Relaxed structures: C7H11NO5

A uniaxial stress strained C7H11NO5 along [010]. Positive strain is tensile. The atoms and the rest of the lattice relaxed, so that the only stress is the imposed one.

C7H11NO5 (P-1), relaxed in r2SCAN+D3(BJ):
{"group": "P-1", "cell": {"a": 6.606, "b": 7.003, "c": 9.715, "alpha": 73.23, "beta": 80.12, "gamma": 73.9}, "sites": [["C", "2i", 0.2239, 0.6947, 0.5076], ["C", "2i", 0.2374, 0.4859, 0.5575], ["C", "2i", 0.2452, 0.7857, 0.3613], ["C", "2i", 0.2753, 0.3671, 0.4578], ["C", "2i", 0.2957, 0.4652, 0.3113], ["C", "2i", 0.3056, 0.7617, 0.1118], ["C", "2i", 0.463, 0.2944, 0.953], ["H", "2i", 0.0934, 0.6204, 0.8674], ["H", "2i", 0.1419, 0.9357, 0.7953], ["H", "2i", 0.1458, 0.249, 0.1203], ["H", "2i", 0.1944, 0.7887, 0.583], ["H", "2i", 0.2085, 0.7082, 0.0578], ["H", "2i", 0.2219, 0.4145, 0.6723], ["H", "2i", 0.2347, 0.9478, 0.3166], ["H", "2i", 0.251, 0.9274, 0.0925], ["H", "2i", 0.2775, 0.1097, 0.6024], ["H", "2i", 0.3273, 0.382, 0.2289], ["H", "2i", 0.3618, 0.9558, 0.82], ["N", "2i", 0.278, 0.6687, 0.2673], ["O", "2i", 0.0022, 0.2454, 0.1658], ["O", "2i", 0.2362, 0.0305, 0.7679], ["O", "2i", 0.2928, 0.1662, 0.4933], ["O", "2i", 0.334, 0.4341, 0.8796], ["O", "2i", 0.4265, 0.1913, 0.0809]]}

C7H11NO5 (P-1), relaxed in rVV10:
{"group": "P-1", "cell": {"a": 6.639, "b": 7.037, "c": 9.736, "alpha": 73.66, "beta": 80.96, "gamma": 73.75}, "sites": [["C", "2i", 0.2235, 0.694, 0.5087], ["C", "2i", 0.2372, 0.4853, 0.5572], ["C", "2i", 0.2447, 0.7858, 0.3627], ["C", "2i", 0.275, 0.367, 0.4564], ["C", "2i", 0.2953, 0.4653, 0.3102], ["C", "2i", 0.3058, 0.7628, 0.1115], ["C", "2i", 0.4626, 0.296, 0.9511], ["H", "2i", 0.0947, 0.6219, 0.8664], ["H", "2i", 0.1408, 0.9375, 0.7949], ["H", "2i", 0.1465, 0.2468, 0.12], ["H", "2i", 0.1939, 0.7875, 0.5851], ["H", "2i", 0.2076, 0.7113, 0.0556], ["H", "2i", 0.2219, 0.4136, 0.6719], ["H", "2i", 0.2336, 0.9481, 0.3195], ["H", "2i", 0.252, 0.9288, 0.093], ["H", "2i", 0.2777, 0.1083, 0.6003], ["H", "2i", 0.327, 0.382, 0.2273], ["H", "2i", 0.3634, 0.9554, 0.8202], ["N", "2i", 0.2776, 0.6693, 0.2672], ["O", "2i", 0.0029, 0.2425, 0.1659], ["O", "2i", 0.2364, 0.0315, 0.767], ["O", "2i", 0.2926, 0.1651, 0.4907], ["O", "2i", 0.3335, 0.4372, 0.8759], ["O", "2i", 0.4246, 0.1937, 0.0793]]}

C7H11NO5 (P-1), -2% uniaxial strain along [010], relaxed in r2SCAN+D3(BJ):
{"group": "P-1", "cell": {"a": 6.647, "b": 6.859, "c": 9.802, "alpha": 73.24, "beta": 79.75, "gamma": 73.99}, "sites": [["C", "2i", 0.2221, 0.6998, 0.506], ["C", "2i", 0.2357, 0.4871, 0.5583], ["C", "2i", 0.2438, 0.789, 0.3604], ["C", "2i", 0.2747, 0.3622, 0.4615], ["C", "2i", 0.2967, 0.4583, 0.3155], ["C", "2i", 0.3045, 0.7571, 0.1144], ["C", "2i", 0.4649, 0.2956, 0.9506], ["H", "2i", 0.09, 0.612, 0.8681], ["H", "2i", 0.1395, 0.9279, 0.799], ["H", "2i", 0.1487, 0.2565, 0.1173], ["H", "2i", 0.1921, 0.7986, 0.579], ["H", "2i", 0.2113, 0.6958, 0.063], ["H", "2i", 0.2196, 0.4171, 0.6725], ["H", "2i", 0.2321, 0.9542, 0.314], ["H", "2i", 0.2456, 0.9259, 0.0932], ["H", "2i", 0.2756, 0.1027, 0.6078], ["H", "2i", 0.3298, 0.3707, 0.2352], ["H", "2i", 0.3574, 0.9505, 0.824], ["N", "2i", 0.2778, 0.6661, 0.2693], ["O", "2i", 0.0073, 0.2532, 0.1659], ["O", "2i", 0.2334, 0.0248, 0.7718], ["O", "2i", 0.2911, 0.1574, 0.4993], ["O", "2i", 0.3345, 0.4323, 0.877], ["O", "2i", 0.4302, 0.1936, 0.0787]]}

C7H11NO5 (P-1), -2% uniaxial strain along [010], relaxed in rVV10:
{"group": "P-1", "cell": {"a": 6.669, "b": 6.903, "c": 9.809, "alpha": 73.8, "beta": 80.86, "gamma": 74.0}, "sites": [["C", "2i", 0.2215, 0.6976, 0.5073], ["C", "2i", 0.2354, 0.4852, 0.5577], ["C", "2i", 0.2434, 0.7876, 0.362], ["C", "2i", 0.2747, 0.3616, 0.4593], ["C", "2i", 0.2969, 0.4579, 0.3138], ["C", "2i", 0.3059, 0.7574, 0.114], ["C", "2i", 0.4631, 0.298, 0.9482], ["H", "2i", 0.0914, 0.6167, 0.8659], ["H", "2i", 0.1395, 0.9325, 0.7982], ["H", "2i", 0.1487, 0.2514, 0.1173], ["H", "2i", 0.1907, 0.7954, 0.5817], ["H", "2i", 0.2111, 0.6992, 0.06], ["H", "2i", 0.2194, 0.4147, 0.6717], ["H", "2i", 0.2313, 0.9527, 0.3176], ["H", "2i", 0.2486, 0.9263, 0.0937], ["H", "2i", 0.2769, 0.1014, 0.6047], ["H", "2i", 0.3305, 0.3707, 0.2326], ["H", "2i", 0.361, 0.9515, 0.8239], ["N", "2i", 0.2781, 0.6657, 0.269], ["O", "2i", 0.0076, 0.2471, 0.1667], ["O", "2i", 0.2356, 0.0278, 0.7705], ["O", "2i", 0.2912, 0.156, 0.4957], ["O", "2i", 0.333, 0.4366, 0.8727], ["O", "2i", 0.4266, 0.1962, 0.0763]]}

C7H11NO5 (P-1), -1% uniaxial strain along [010], relaxed in r2SCAN+D3(BJ):
{"group": "P-1", "cell": {"a": 6.628, "b": 6.929, "c": 9.758, "alpha": 73.24, "beta": 80.04, "gamma": 73.94}, "sites": [["C", "2i", 0.2238, 0.6968, 0.5066], ["C", "2i", 0.2366, 0.4861, 0.5576], ["C", "2i", 0.2454, 0.787, 0.3607], ["C", "2i", 0.2748, 0.3643, 0.4594], ["C", "2i", 0.2962, 0.4615, 0.3132], ["C", "2i", 0.3053, 0.7593, 0.1129], ["C", "2i", 0.4638, 0.295, 0.9518], ["H", "2i", 0.0913, 0.616, 0.8676], ["H", "2i", 0.1405, 0.9314, 0.7969], ["H", "2i", 0.1475, 0.2528, 0.1188], ["H", "2i", 0.1946, 0.7931, 0.5808], ["H", "2i", 0.2103, 0.7017, 0.0601], ["H", "2i", 0.2206, 0.4154, 0.6721], ["H", "2i", 0.2347, 0.9506, 0.3151], ["H", "2i", 0.2482, 0.9266, 0.0926], ["H", "2i", 0.276, 0.1058, 0.6048], ["H", "2i", 0.3283, 0.3761, 0.2319], ["H", "2i", 0.3594, 0.9527, 0.8218], ["N", "2i", 0.2783, 0.6671, 0.2681], ["O", "2i", 0.0052, 0.2494, 0.1661], ["O", "2i", 0.2346, 0.0271, 0.7695], ["O", "2i", 0.2912, 0.1615, 0.496], ["O", "2i", 0.334, 0.4333, 0.8781], ["O", "2i", 0.4284, 0.1924, 0.0798]]}

C7H11NO5 (P-1), -1% uniaxial strain along [010], relaxed in rVV10:
{"group": "P-1", "cell": {"a": 6.652, "b": 6.973, "c": 9.767, "alpha": 73.75, "beta": 80.97, "gamma": 73.9}, "sites": [["C", "2i", 0.2232, 0.6952, 0.5081], ["C", "2i", 0.2369, 0.4848, 0.5573], ["C", "2i", 0.2446, 0.7864, 0.3625], ["C", "2i", 0.275, 0.3642, 0.4574], ["C", "2i", 0.296, 0.4618, 0.3116], ["C", "2i", 0.3061, 0.7604, 0.1126], ["C", "2i", 0.4627, 0.2971, 0.9497], ["H", "2i", 0.0932, 0.6198, 0.8662], ["H", "2i", 0.1404, 0.9352, 0.7962], ["H", "2i", 0.1475, 0.2487, 0.1186], ["H", "2i", 0.1933, 0.7905, 0.5838], ["H", "2i", 0.209, 0.7064, 0.0575], ["H", "2i", 0.2213, 0.4135, 0.6717], ["H", "2i", 0.2331, 0.9501, 0.3189], ["H", "2i", 0.2512, 0.9278, 0.0934], ["H", "2i", 0.2775, 0.1047, 0.6018], ["H", "2i", 0.3284, 0.377, 0.2293], ["H", "2i", 0.3626, 0.9535, 0.8216], ["N", "2i", 0.278, 0.6676, 0.268], ["O", "2i", 0.0051, 0.2443, 0.1661], ["O", "2i", 0.2365, 0.0296, 0.7682], ["O", "2i", 0.2918, 0.1607, 0.4926], ["O", "2i", 0.3333, 0.4375, 0.8745], ["O", "2i", 0.4253, 0.1949, 0.0778]]}

C7H11NO5 (P-1), +1% uniaxial strain along [010], relaxed in r2SCAN+D3(BJ):
{"group": "P-1", "cell": {"a": 6.598, "b": 7.07, "c": 9.691, "alpha": 73.0, "beta": 80.47, "gamma": 73.69}, "sites": [["C", "2i", 0.2254, 0.6901, 0.507], ["C", "2i", 0.2383, 0.483, 0.5558], ["C", "2i", 0.2468, 0.7827, 0.3606], ["C", "2i", 0.2757, 0.3673, 0.4549], ["C", "2i", 0.2959, 0.467, 0.3083], ["C", "2i", 0.3063, 0.7636, 0.1097], ["C", "2i", 0.4621, 0.293, 0.9543], ["H", "2i", 0.0932, 0.6214, 0.8665], ["H", "2i", 0.1421, 0.9355, 0.7919], ["H", "2i", 0.1457, 0.2468, 0.1223], ["H", "2i", 0.1966, 0.7816, 0.5834], ["H", "2i", 0.2084, 0.7129, 0.0544], ["H", "2i", 0.2225, 0.4105, 0.6708], ["H", "2i", 0.2368, 0.9437, 0.3166], ["H", "2i", 0.252, 0.9281, 0.0911], ["H", "2i", 0.2772, 0.1102, 0.5985], ["H", "2i", 0.327, 0.3861, 0.2251], ["H", "2i", 0.362, 0.9558, 0.8172], ["N", "2i", 0.2789, 0.6689, 0.2654], ["O", "2i", 0.0016, 0.2442, 0.1668], ["O", "2i", 0.2359, 0.0295, 0.7642], ["O", "2i", 0.2929, 0.1682, 0.4892], ["O", "2i", 0.333, 0.4333, 0.8803], ["O", "2i", 0.4258, 0.1895, 0.0822]]}

C7H11NO5 (P-1), +1% uniaxial strain along [010], relaxed in rVV10:
{"group": "P-1", "cell": {"a": 6.625, "b": 7.115, "c": 9.694, "alpha": 73.49, "beta": 81.46, "gamma": 73.65}, "sites": [["C", "2i", 0.2236, 0.6885, 0.5085], ["C", "2i", 0.2374, 0.4816, 0.5553], ["C", "2i", 0.2452, 0.7823, 0.3623], ["C", "2i", 0.2756, 0.3673, 0.4526], ["C", "2i", 0.2957, 0.4677, 0.3063], ["C", "2i", 0.3072, 0.7653, 0.1092], ["C", "2i", 0.4608, 0.2948, 0.9521], ["H", "2i", 0.0958, 0.624, 0.8651], ["H", "2i", 0.1426, 0.9384, 0.7908], ["H", "2i", 0.1449, 0.2439, 0.1219], ["H", "2i", 0.1936, 0.7788, 0.5865], ["H", "2i", 0.2073, 0.7185, 0.0512], ["H", "2i", 0.2217, 0.4083, 0.6701], ["H", "2i", 0.2344, 0.9433, 0.3204], ["H", "2i", 0.2556, 0.9297, 0.0918], ["H", "2i", 0.2788, 0.1088, 0.595], ["H", "2i", 0.3274, 0.3873, 0.2222], ["H", "2i", 0.3658, 0.9558, 0.8165], ["N", "2i", 0.2782, 0.6698, 0.265], ["O", "2i", 0.0007, 0.2402, 0.1664], ["O", "2i", 0.2381, 0.0313, 0.7624], ["O", "2i", 0.2937, 0.1674, 0.4852], ["O", "2i", 0.3323, 0.4367, 0.876], ["O", "2i", 0.4222, 0.1923, 0.0802]]}

C7H11NO5 (P-1), +2% uniaxial strain along [010], relaxed in r2SCAN+D3(BJ):
{"group": "P-1", "cell": {"a": 6.594, "b": 7.14, "c": 9.664, "alpha": 72.74, "beta": 80.54, "gamma": 73.44}, "sites": [["C", "2i", 0.2255, 0.687, 0.5073], ["C", "2i", 0.2385, 0.4814, 0.5554], ["C", "2i", 0.2471, 0.7806, 0.3605], ["C", "2i", 0.276, 0.3683, 0.4535], ["C", "2i", 0.296, 0.4692, 0.3065], ["C", "2i", 0.3066, 0.7654, 0.1083], ["C", "2i", 0.4618, 0.2923, 0.9558], ["H", "2i", 0.0937, 0.6233, 0.8662], ["H", "2i", 0.142, 0.9363, 0.7901], ["H", "2i", 0.1454, 0.2447, 0.1242], ["H", "2i", 0.1964, 0.7764, 0.5846], ["H", "2i", 0.2073, 0.718, 0.052], ["H", "2i", 0.2225, 0.4081, 0.6707], ["H", "2i", 0.2374, 0.9404, 0.317], ["H", "2i", 0.2536, 0.9286, 0.0904], ["H", "2i", 0.2767, 0.112, 0.5966], ["H", "2i", 0.3268, 0.3902, 0.2226], ["H", "2i", 0.3619, 0.9567, 0.8155], ["N", "2i", 0.2791, 0.6695, 0.2643], ["O", "2i", 0.0006, 0.2426, 0.1675], ["O", "2i", 0.2348, 0.0302, 0.7626], ["O", "2i", 0.2935, 0.1709, 0.487], ["O", "2i", 0.333, 0.434, 0.882], ["O", "2i", 0.4251, 0.1878, 0.0838]]}

C7H11NO5 (P-1), +2% uniaxial strain along [010], relaxed in rVV10:
{"group": "P-1", "cell": {"a": 6.616, "b": 7.186, "c": 9.659, "alpha": 73.32, "beta": 81.76, "gamma": 73.45}, "sites": [["C", "2i", 0.2235, 0.6845, 0.5091], ["C", "2i", 0.2374, 0.4793, 0.5544], ["C", "2i", 0.2455, 0.7799, 0.3628], ["C", "2i", 0.276, 0.3682, 0.4502], ["C", "2i", 0.296, 0.4703, 0.3038], ["C", "2i", 0.3083, 0.7679, 0.108], ["C", "2i", 0.4597, 0.2939, 0.9527], ["H", "2i", 0.0968, 0.6258, 0.865], ["H", "2i", 0.1436, 0.9395, 0.7881], ["H", "2i", 0.144, 0.2418, 0.123], ["H", "2i", 0.1931, 0.7722, 0.5883], ["H", "2i", 0.2066, 0.7255, 0.0483], ["H", "2i", 0.2213, 0.4048, 0.6693], ["H", "2i", 0.235, 0.9397, 0.3219], ["H", "2i", 0.2587, 0.9309, 0.0918], ["H", "2i", 0.2793, 0.1102, 0.5914], ["H", "2i", 0.3276, 0.3924, 0.2186], ["H", "2i", 0.3673, 0.956, 0.814], ["N", "2i", 0.2788, 0.6706, 0.2639], ["O", "2i", 0.001, 0.7617, 0.8343], ["O", "2i", 0.239, 0.0313, 0.7594], ["O", "2i", 0.2944, 0.1701, 0.4814], ["O", "2i", 0.3314, 0.4363, 0.876], ["O", "2i", 0.4209, 0.1918, 0.0812]]}

C7H11NO5 (P-1), +2% uniaxial strain along [010], other dimensions held, relaxed in r2SCAN+D3(BJ):
{"group": "P-1", "cell": {"a": 6.618, "b": 7.141, "c": 9.743, "alpha": 72.83, "beta": 80.0, "gamma": 73.6}, "sites": [["C", "2i", 0.2247, 0.689, 0.5057], ["C", "2i", 0.2386, 0.4836, 0.555], ["C", "2i", 0.2469, 0.7802, 0.3596], ["C", "2i", 0.2775, 0.3682, 0.455], ["C", "2i", 0.2983, 0.4665, 0.3086], ["C", "2i", 0.3087, 0.7606, 0.1099], ["C", "2i", 0.4595, 0.2934, 0.9547], ["H", "2i", 0.0935, 0.6243, 0.8646], ["H", "2i", 0.1438, 0.2441, 0.1248], ["H", "2i", 0.1451, 0.9357, 0.7908], ["H", "2i", 0.1944, 0.7803, 0.5813], ["H", "2i", 0.2126, 0.709, 0.0552], ["H", "2i", 0.2224, 0.4122, 0.6697], ["H", "2i", 0.2364, 0.9397, 0.3152], ["H", "2i", 0.253, 0.9235, 0.0913], ["H", "2i", 0.2799, 0.1128, 0.5985], ["H", "2i", 0.3298, 0.3858, 0.2262], ["H", "2i", 0.3636, 0.9557, 0.8167], ["N", "2i", 0.2806, 0.6667, 0.2652], ["O", "2i", 0.0003, 0.7577, 0.8304], ["O", "2i", 0.2385, 0.0291, 0.7641], ["O", "2i", 0.2957, 0.1707, 0.4897], ["O", "2i", 0.3301, 0.4317, 0.8815], ["O", "2i", 0.4239, 0.1901, 0.0822]]}

C7H11NO5 (P-1), +2% uniaxial strain along [010], other dimensions held, relaxed in rVV10:
{"group": "P-1", "cell": {"a": 6.644, "b": 7.187, "c": 9.757, "alpha": 73.28, "beta": 81.08, "gamma": 73.5}, "sites": [["C", "2i", 0.2233, 0.6872, 0.5071], ["C", "2i", 0.2381, 0.4819, 0.5538], ["C", "2i", 0.2455, 0.7803, 0.3616], ["C", "2i", 0.2771, 0.3686, 0.4518], ["C", "2i", 0.2974, 0.4685, 0.306], ["C", "2i", 0.3098, 0.7642, 0.1097], ["C", "2i", 0.4579, 0.2948, 0.9515], ["H", "2i", 0.0971, 0.6263, 0.8639], ["H", "2i", 0.1423, 0.2422, 0.123], ["H", "2i", 0.1465, 0.9393, 0.7893], ["H", "2i", 0.1924, 0.7766, 0.5846], ["H", "2i", 0.2106, 0.7183, 0.0519], ["H", "2i", 0.2224, 0.409, 0.6682], ["H", "2i", 0.2345, 0.94, 0.3196], ["H", "2i", 0.258, 0.9272, 0.0926], ["H", "2i", 0.2819, 0.1114, 0.5936], ["H", "2i", 0.329, 0.389, 0.2223], ["H", "2i", 0.3689, 0.9549, 0.8152], ["N", "2i", 0.2797, 0.6689, 0.2648], ["O", "2i", 0.0021, 0.7617, 0.8331], ["O", "2i", 0.2426, 0.0306, 0.7611], ["O", "2i", 0.296, 0.1704, 0.4845], ["O", "2i", 0.329, 0.433, 0.875], ["O", "2i", 0.4201, 0.1947, 0.08]]}
